Orthorhombic WTaRe2Te8 from first principles

This crystal was derived from WMoRe2Te8 (Imm2; itself made from MoTe2 by substitution) by replacing Mo by Ta.

We optimised the atoms and lattice with plane-wave r2SCAN+rVV10 in VASP, keeping the symmetry. We then ran SG4 (VASP) on the result. For comparison we relaxed it with rev-vdW-DF2 (VASP).

Computing times, on virtual CPUs of a shared Intel Xeon server
Method | k-points | One run
r2SCAN+rVV10 (VASP) | 8×8×8 | 5.4 min on 16 CPUs
rev-vdW-DF2 (VASP) | 8×8×8 | 2.7 min on 16 CPUs
SG4 (VASP) | 8×8×8 | 8.7 min on 4 CPUs
r2SCAN (VASP) | 8×8×8 | 8.3 min on 8 CPUs
One run is the wall time to compute the 12-atom cell from scratch, at fixed geometry with those k-points, plus any analysis of its bands, orbitals and charges, which differs between methods.

A machine-learned potential finds that this structure, once disturbed, distorts and gains at least 43 meV per atom. SG4 is a GGA for solids, built on the semiclassical atom's expansion to fourth order. The density of states is a broadened average over interpolated bands, and can be 20% or more from the value at the Fermi level itself. A review of the runs doubts the density of states, as the average over energy may be far from the value at the Fermi level itself, and can even change the other way.

data_WTaRe2Te8
_symmetry_space_group_name_H-M 'Imm2'
_symmetry_Int_Tables_number 44
_cell_length_a 3.652
_cell_length_b 27.265
_cell_length_c 6.296
_cell_angle_alpha 90
_cell_angle_beta 90
_cell_angle_gamma 90
loop_
_atom_site_label
_atom_site_fract_x
_atom_site_fract_y
_atom_site_fract_z
Ta1 0 0 0.6727
Te1 0 0.0645 0.3297
Te2 0 0.3115 0.6672
Te3 0 0.1886 0.6671
Te4 0 0.4333 0.3361
W1 0.5 0 0.161
Re1 0 0.25 0.333

Property | Method and value
Formation energy (eV/atom) | r2SCAN+rVV10 gives −0.046, rev-vdW-DF2 gives 0.002
Volume per atom (Å³) | r2SCAN+rVV10 gives 26.12, rev-vdW-DF2 gives 25.64
Density of states within 0.4 eV of E_F (states/eV per atom) | r2SCAN+rVV10 gives 0.53, rev-vdW-DF2 gives 0.60, SG4 gives 0.58

It has no band gap in r2SCAN+rVV10.